Relaxed structures: Ge2Si

In Ge2Si, one Ge atom in 24 (next to 2 Ge and 2 Si) was replaced by In or Sb. All runs used one cell of 36 atoms, in which the atoms and the lattice relaxed.

Ge2Si (Cm), relaxed in r2SCAN (VASP):
{"group": "Cm", "cell": {"a": 6.811, "b": 11.797, "c": 6.5, "beta": 90.0}, "sites": [["Ge", "2a", 0.168, 0.5, 0.4365], ["Ge", "2a", 0.1726, 0.5, 0.0575], ["Ge", "2a", 0.3274, 0, 0.5574], ["Ge", "2a", 0.332, 0, 0.9363], ["Ge", "4b", 0.164, 0.1695, 0.0657], ["Ge", "4b", 0.336, 0.3305, 0.5658], ["Si", "4b", 0.1657, 0.1675, 0.4372], ["Si", "4b", 0.3343, 0.3325, 0.9373]]}

In substituting for Ge (next to 2 Ge and 2 Si) in Ge2Si (Cm), 1 in 24, relaxed in r2SCAN (VASP):
36
Lattice="-5.906 -3.4192 6.5423 5.906 -3.4192 6.5423 0 6.8495 6.5481" pbc="T T T"
Ge -2.002 -1.126 3.708
Ge 2.002 -1.126 3.708
Ge 0 2.249 3.652
Si -1.993 -1.132 6.124
Si 1.993 -1.132 6.124
Ge 0 2.279 6.126
Ge 0 -2.211 6.904
Ge 0 4.611 6.924
Ge -3.902 -2.297 7.022
Ge 3.902 -2.297 7.022
Ge -2.005 1.124 6.974
Ge 2.005 1.124 6.974
Ge 0 -2.192 9.346
Si -3.907 -2.29 9.428
Si 3.907 -2.29 9.428
Si -1.981 1.133 9.403
Si 1.981 1.133 9.403
Ge 0 4.587 9.402
In 0 -4.607 10.206
Ge -1.985 -1.102 10.244
Ge 1.985 -1.102 10.244
Ge -3.883 2.309 10.25
Ge 0 2.253 10.201
Ge 3.883 2.309 10.25
Si -1.968 -1.138 12.66
Si 1.968 -1.138 12.66
Si -3.932 2.318 12.666
Ge 0 2.283 12.683
Si 3.932 2.318 12.666
Ge 0 -4.561 12.769
Ge 0 -2.233 13.51
Ge -2.031 1.111 13.489
Ge 2.031 1.111 13.489
Si -2.076 1.083 15.88
Si 2.076 1.083 15.88
Ge 0 -2.241 15.967

In substituting for Ge (next to 2 Ge and 2 Si) in Ge2Si (Cm), 1 in 24, relaxed in PBEsol (GPAW) (doubtful: it relaxed to a cell whose proportions differ from the given one's by over 8%):
36
Lattice="-5.9195 -3.4232 6.5512 5.9195 -3.4232 6.5512 0 6.8534 6.5548" pbc="T T T"
Ge -2.006 -1.131 3.711
Ge 2.006 -1.131 3.711
Ge 0 2.25 3.656
Si -2 -1.135 6.131
Si 2 -1.135 6.131
Ge 0 2.278 6.134
Ge 0 -2.214 6.911
Ge 0 4.611 6.934
Ge -3.913 -2.3 7.03
Ge 3.913 -2.3 7.03
Ge -2.009 1.124 6.984
Ge 2.009 1.124 6.984
Si -3.917 -2.294 9.442
Si 3.917 -2.294 9.442
Ge 0 -2.205 9.359
Si -1.985 1.133 9.416
Si 1.985 1.133 9.416
Ge 0 4.591 9.415
In 0 -4.615 10.223
Ge 0 2.255 10.215
Ge -1.988 -1.109 10.257
Ge 1.988 -1.109 10.257
Ge -3.894 2.31 10.261
Ge 3.894 2.31 10.261
Si -1.971 -1.144 12.677
Si 1.971 -1.144 12.677
Si -3.943 2.316 12.681
Ge 0 2.283 12.699
Si 3.943 2.316 12.681
Ge 0 -4.569 12.781
Ge 0 -2.239 13.53
Ge -2.033 1.112 13.503
Ge 2.033 1.112 13.503
Si -2.07 1.09 15.901
Si 2.07 1.09 15.901
Ge 0 -2.246 15.99

Sb substituting for Ge (next to 2 Ge and 2 Si) in Ge2Si (Cm), 1 in 24, relaxed in r2SCAN (VASP):
36
Lattice="-5.9181 -3.4449 6.5008 5.9181 -3.4449 6.5008 0 6.8906 6.5014" pbc="T T T"
Ge 0 2.251 3.607
Ge -1.985 -1.116 3.681
Ge 1.985 -1.116 3.681
Si -1.986 -1.129 6.091
Si 1.986 -1.129 6.091
Ge 0 2.288 6.084
Ge 0 -2.241 6.831
Ge -3.873 -2.344 6.937
Ge 3.873 -2.344 6.937
Ge -2.004 1.124 6.925
Ge 2.004 1.124 6.925
Ge 0 4.628 6.868
Si -3.929 -2.313 9.346
Si 3.929 -2.313 9.346
Ge 0 -2.111 9.291
Si -1.98 1.141 9.344
Si 1.98 1.141 9.344
Ge 0 4.593 9.344
Sb 0 -4.616 10.124
Ge 0 2.252 10.133
Ge -2.041 -1.098 10.187
Ge 2.041 -1.098 10.187
Ge -3.902 2.293 10.182
Ge 3.902 2.293 10.182
Si -1.993 -1.144 12.595
Si 1.993 -1.144 12.595
Si -3.942 2.303 12.592
Ge 0 2.287 12.615
Si 3.942 2.303 12.592
Ge 0 -4.599 12.773
Ge 0 -2.218 13.382
Ge -2.024 1.114 13.397
Ge 2.024 1.114 13.397
Ge 0 -2.288 15.848
Si -2.113 1.062 15.799
Si 2.113 1.062 15.799

Sb substituting for Ge (next to 2 Ge and 2 Si) in Ge2Si (Cm), 1 in 24, relaxed in PBEsol (GPAW) (doubtful: it relaxed to a cell whose proportions differ from the given one's by over 8%):
36
Lattice="-5.9336 -3.4512 6.5044 5.9336 -3.4512 6.5044 0 6.904 6.5054" pbc="T T T"
Ge 0 2.258 3.606
Ge -1.989 -1.117 3.684
Ge 1.989 -1.117 3.684
Si -1.99 -1.13 6.098
Si 1.99 -1.13 6.098
Ge 0 2.292 6.087
Ge 0 -2.249 6.832
Ge -3.884 -2.348 6.935
Ge 3.884 -2.348 6.935
Ge -2.007 1.129 6.931
Ge 2.007 1.129 6.931
Ge 0 4.632 6.876
Si -3.942 -2.315 9.349
Si 3.942 -2.315 9.349
Ge 0 -2.118 9.298
Si -1.983 1.146 9.353
Si 1.983 1.146 9.353
Ge 0 4.601 9.354
Sb 0 -4.624 10.126
Ge 0 2.26 10.144
Ge -2.047 -1.103 10.191
Ge 2.047 -1.103 10.191
Ge -3.917 2.296 10.187
Ge 3.917 2.296 10.187
Si -2 -1.147 12.605
Si 2 -1.147 12.605
Si -3.955 2.305 12.602
Ge 0 2.292 12.625
Si 3.955 2.305 12.602
Ge 0 -4.608 12.776
Ge 0 -2.223 13.383
Ge -2.026 1.119 13.402
Ge 2.026 1.119 13.402
Si -2.112 1.069 15.812
Si 2.112 1.069 15.812
Ge 0 -2.293 15.853
